Relaxed structures: GePbC2

Hydrostatic pressure was applied to GePbC2. The atoms and the lattice relaxed at each pressure.

GePbC2 (P3m1), unstable to distortion according to a learned potential, relaxed in r2SCAN+rVV10 (VASP):
{"group": "P3m1", "cell": {"a": 3.287, "c": 26.054}, "sites": [["C", "1b", "1/3", "2/3", 0.2211], ["C", "1b", "1/3", "2/3", 0.6687], ["C", "1b", "1/3", "2/3", 0.9965], ["C", "1c", "2/3", "1/3", 0.1228], ["C", "1c", "2/3", "1/3", 0.3504], ["C", "1c", "2/3", "1/3", 0.7695], ["C", "1c", "2/3", "1/3", 0.9163], ["C", "1c", "2/3", "1/3", 0.9748], ["Ge", "1b", "1/3", "2/3", 0.7935], ["Ge", "1b", "1/3", "2/3", 0.8883], ["Ge", "1c", "2/3", "1/3", 0.1971], ["Ge", "1c", "2/3", "1/3", 0.6915], ["Pb", "1b", "1/3", "2/3", 0.0829], ["Pb", "1b", "1/3", "2/3", 0.3098], ["Pb", "1b", "1/3", "2/3", 0.578], ["Pb", "1c", "2/3", "1/3", 0.4386]]}

GePbC2 (P3m1), unstable to distortion according to a learned potential, relaxed in rev-vdW-DF2 (VASP):
{"group": "P3m1", "cell": {"a": 3.302, "c": 26.175}, "sites": [["C", "1b", "1/3", "2/3", 0.2213], ["C", "1b", "1/3", "2/3", 0.668], ["C", "1b", "1/3", "2/3", 0.996], ["C", "1c", "2/3", "1/3", 0.123], ["C", "1c", "2/3", "1/3", 0.3518], ["C", "1c", "2/3", "1/3", 0.769], ["C", "1c", "2/3", "1/3", 0.9164], ["C", "1c", "2/3", "1/3", 0.9746], ["Ge", "1b", "1/3", "2/3", 0.793], ["Ge", "1b", "1/3", "2/3", 0.8881], ["Ge", "1c", "2/3", "1/3", 0.1974], ["Ge", "1c", "2/3", "1/3", 0.6908], ["Pb", "1b", "1/3", "2/3", 0.0826], ["Pb", "1b", "1/3", "2/3", 0.3104], ["Pb", "1b", "1/3", "2/3", 0.577], ["Pb", "1c", "2/3", "1/3", 0.4405]]}

GePbC2 (P3m1), unstable to distortion according to a learned potential, relaxed in LDA (SIESTA):
{"group": "P3m1", "cell": {"a": 3.269, "c": 25.905}, "sites": [["C", "1b", "1/3", "2/3", 0.2221], ["C", "1b", "1/3", "2/3", 0.667], ["C", "1b", "1/3", "2/3", 0.996], ["C", "1c", "2/3", "1/3", 0.1229], ["C", "1c", "2/3", "1/3", 0.3528], ["C", "1c", "2/3", "1/3", 0.7685], ["C", "1c", "2/3", "1/3", 0.9159], ["C", "1c", "2/3", "1/3", 0.9751], ["Ge", "1b", "1/3", "2/3", 0.7926], ["Ge", "1b", "1/3", "2/3", 0.8876], ["Ge", "1c", "2/3", "1/3", 0.1978], ["Ge", "1c", "2/3", "1/3", 0.6902], ["Pb", "1b", "1/3", "2/3", 0.0825], ["Pb", "1b", "1/3", "2/3", 0.311], ["Pb", "1b", "1/3", "2/3", 0.5756], ["Pb", "1c", "2/3", "1/3", 0.4425]]}

GePbC2 (P3m1), at 1 GPa, relaxed in r2SCAN+rVV10 (VASP):
{"group": "P3m1", "cell": {"a": 3.278, "c": 25.901}, "sites": [["C", "1b", "1/3", "2/3", 0.2221], ["C", "1b", "1/3", "2/3", 0.6673], ["C", "1b", "1/3", "2/3", 0.9965], ["C", "1c", "2/3", "1/3", 0.1234], ["C", "1c", "2/3", "1/3", 0.352], ["C", "1c", "2/3", "1/3", 0.7686], ["C", "1c", "2/3", "1/3", 0.9159], ["C", "1c", "2/3", "1/3", 0.9747], ["Ge", "1b", "1/3", "2/3", 0.7926], ["Ge", "1b", "1/3", "2/3", 0.8877], ["Ge", "1c", "2/3", "1/3", 0.198], ["Ge", "1c", "2/3", "1/3", 0.6902], ["Pb", "1b", "1/3", "2/3", 0.0832], ["Pb", "1b", "1/3", "2/3", 0.311], ["Pb", "1b", "1/3", "2/3", 0.5763], ["Pb", "1c", "2/3", "1/3", 0.4405]]}

GePbC2 (P3m1), at 1 GPa, relaxed in rev-vdW-DF2 (VASP):
{"group": "P3m1", "cell": {"a": 3.292, "c": 26.024}, "sites": [["C", "1b", "1/3", "2/3", 0.2222], ["C", "1b", "1/3", "2/3", 0.6668], ["C", "1b", "1/3", "2/3", 0.9959], ["C", "1c", "2/3", "1/3", 0.1235], ["C", "1c", "2/3", "1/3", 0.3534], ["C", "1c", "2/3", "1/3", 0.7681], ["C", "1c", "2/3", "1/3", 0.916], ["C", "1c", "2/3", "1/3", 0.9745], ["Ge", "1b", "1/3", "2/3", 0.7921], ["Ge", "1b", "1/3", "2/3", 0.8875], ["Ge", "1c", "2/3", "1/3", 0.1982], ["Ge", "1c", "2/3", "1/3", 0.6896], ["Pb", "1b", "1/3", "2/3", 0.0828], ["Pb", "1b", "1/3", "2/3", 0.3116], ["Pb", "1b", "1/3", "2/3", 0.5754], ["Pb", "1c", "2/3", "1/3", 0.4425]]}

GePbC2 (P3m1), at 1 GPa, relaxed in LDA (SIESTA):
{"group": "P3m1", "cell": {"a": 3.26, "c": 25.773}, "sites": [["C", "1b", "1/3", "2/3", 0.2228], ["C", "1b", "1/3", "2/3", 0.6659], ["C", "1b", "1/3", "2/3", 0.9959], ["C", "1c", "2/3", "1/3", 0.1233], ["C", "1c", "2/3", "1/3", 0.3542], ["C", "1c", "2/3", "1/3", 0.7678], ["C", "1c", "2/3", "1/3", 0.9155], ["C", "1c", "2/3", "1/3", 0.975], ["Ge", "1b", "1/3", "2/3", 0.7919], ["Ge", "1b", "1/3", "2/3", 0.8871], ["Ge", "1c", "2/3", "1/3", 0.1985], ["Ge", "1c", "2/3", "1/3", 0.6892], ["Pb", "1b", "1/3", "2/3", 0.0826], ["Pb", "1b", "1/3", "2/3", 0.3119], ["Pb", "1b", "1/3", "2/3", 0.5742], ["Pb", "1c", "2/3", "1/3", 0.4442]]}

GePbC2 (P3m1), at 2 GPa, relaxed in r2SCAN+rVV10 (VASP):
{"group": "P3m1", "cell": {"a": 3.269, "c": 25.8}, "sites": [["C", "1b", "1/3", "2/3", 0.2225], ["C", "1b", "1/3", "2/3", 0.6666], ["C", "1b", "1/3", "2/3", 0.9964], ["C", "1c", "2/3", "1/3", 0.1236], ["C", "1c", "2/3", "1/3", 0.3529], ["C", "1c", "2/3", "1/3", 0.7681], ["C", "1c", "2/3", "1/3", 0.9157], ["C", "1c", "2/3", "1/3", 0.9747], ["Ge", "1b", "1/3", "2/3", 0.7922], ["Ge", "1b", "1/3", "2/3", 0.8874], ["Ge", "1c", "2/3", "1/3", 0.1983], ["Ge", "1c", "2/3", "1/3", 0.6896], ["Pb", "1b", "1/3", "2/3", 0.0832], ["Pb", "1b", "1/3", "2/3", 0.3116], ["Pb", "1b", "1/3", "2/3", 0.5754], ["Pb", "1c", "2/3", "1/3", 0.4416]]}

GePbC2 (P3m1), at 2 GPa, relaxed in rev-vdW-DF2 (VASP):
{"group": "P3m1", "cell": {"a": 3.282, "c": 25.899}, "sites": [["C", "1b", "1/3", "2/3", 0.2229], ["C", "1b", "1/3", "2/3", 0.6658], ["C", "1b", "1/3", "2/3", 0.9958], ["C", "1c", "2/3", "1/3", 0.1238], ["C", "1c", "2/3", "1/3", 0.3546], ["C", "1c", "2/3", "1/3", 0.7674], ["C", "1c", "2/3", "1/3", 0.9157], ["C", "1c", "2/3", "1/3", 0.9744], ["Ge", "1b", "1/3", "2/3", 0.7915], ["Ge", "1b", "1/3", "2/3", 0.8871], ["Ge", "1c", "2/3", "1/3", 0.1988], ["Ge", "1c", "2/3", "1/3", 0.6887], ["Pb", "1b", "1/3", "2/3", 0.0829], ["Pb", "1b", "1/3", "2/3", 0.3124], ["Pb", "1b", "1/3", "2/3", 0.5742], ["Pb", "1c", "2/3", "1/3", 0.4441]]}

GePbC2 (P3m1), at 2 GPa, relaxed in LDA (SIESTA):
{"group": "P3m1", "cell": {"a": 3.251, "c": 25.65}, "sites": [["C", "1b", "1/3", "2/3", 0.2235], ["C", "1b", "1/3", "2/3", 0.6649], ["C", "1b", "1/3", "2/3", 0.9958], ["C", "1c", "2/3", "1/3", 0.1237], ["C", "1c", "2/3", "1/3", 0.3554], ["C", "1c", "2/3", "1/3", 0.767], ["C", "1c", "2/3", "1/3", 0.9152], ["C", "1c", "2/3", "1/3", 0.9749], ["Ge", "1b", "1/3", "2/3", 0.7912], ["Ge", "1b", "1/3", "2/3", 0.8866], ["Ge", "1c", "2/3", "1/3", 0.1991], ["Ge", "1c", "2/3", "1/3", 0.6882], ["Pb", "1b", "1/3", "2/3", 0.0828], ["Pb", "1b", "1/3", "2/3", 0.3128], ["Pb", "1b", "1/3", "2/3", 0.573], ["Pb", "1c", "2/3", "1/3", 0.4458]]}

GePbC2 (P3m1), at 4 GPa, relaxed in r2SCAN+rVV10 (VASP):
{"group": "P3m1", "cell": {"a": 3.252, "c": 25.585}, "sites": [["C", "1b", "1/3", "2/3", 0.2238], ["C", "1b", "1/3", "2/3", 0.6649], ["C", "1b", "1/3", "2/3", 0.9963], ["C", "1c", "2/3", "1/3", 0.1243], ["C", "1c", "2/3", "1/3", 0.3549], ["C", "1c", "2/3", "1/3", 0.7669], ["C", "1c", "2/3", "1/3", 0.9151], ["C", "1c", "2/3", "1/3", 0.9745], ["Ge", "1b", "1/3", "2/3", 0.7911], ["Ge", "1b", "1/3", "2/3", 0.8867], ["Ge", "1c", "2/3", "1/3", 0.1994], ["Ge", "1c", "2/3", "1/3", 0.688], ["Pb", "1b", "1/3", "2/3", 0.0835], ["Pb", "1b", "1/3", "2/3", 0.3131], ["Pb", "1b", "1/3", "2/3", 0.5734], ["Pb", "1c", "2/3", "1/3", 0.4442]]}

GePbC2 (P3m1), at 4 GPa, relaxed in rev-vdW-DF2 (VASP):
{"group": "P3m1", "cell": {"a": 3.264, "c": 25.685}, "sites": [["C", "1b", "1/3", "2/3", 0.224], ["C", "1b", "1/3", "2/3", 0.6643], ["C", "1b", "1/3", "2/3", 0.9957], ["C", "1c", "2/3", "1/3", 0.1244], ["C", "1c", "2/3", "1/3", 0.3565], ["C", "1c", "2/3", "1/3", 0.7663], ["C", "1c", "2/3", "1/3", 0.9152], ["C", "1c", "2/3", "1/3", 0.9743], ["Ge", "1b", "1/3", "2/3", 0.7906], ["Ge", "1b", "1/3", "2/3", 0.8864], ["Ge", "1c", "2/3", "1/3", 0.1997], ["Ge", "1c", "2/3", "1/3", 0.6873], ["Pb", "1b", "1/3", "2/3", 0.0831], ["Pb", "1b", "1/3", "2/3", 0.3137], ["Pb", "1b", "1/3", "2/3", 0.5724], ["Pb", "1c", "2/3", "1/3", 0.4464]]}

GePbC2 (P3m1), at 4 GPa, relaxed in LDA (SIESTA):
{"group": "P3m1", "cell": {"a": 3.235, "c": 25.462}, "sites": [["C", "1b", "1/3", "2/3", 0.2245], ["C", "1b", "1/3", "2/3", 0.6636], ["C", "1b", "1/3", "2/3", 0.9956], ["C", "1c", "2/3", "1/3", 0.1242], ["C", "1c", "2/3", "1/3", 0.357], ["C", "1c", "2/3", "1/3", 0.7661], ["C", "1c", "2/3", "1/3", 0.9148], ["C", "1c", "2/3", "1/3", 0.9748], ["Ge", "1b", "1/3", "2/3", 0.7905], ["Ge", "1b", "1/3", "2/3", 0.8861], ["Ge", "1c", "2/3", "1/3", 0.1998], ["Ge", "1c", "2/3", "1/3", 0.687], ["Pb", "1b", "1/3", "2/3", 0.0829], ["Pb", "1b", "1/3", "2/3", 0.314], ["Pb", "1b", "1/3", "2/3", 0.5714], ["Pb", "1c", "2/3", "1/3", 0.4478]]}
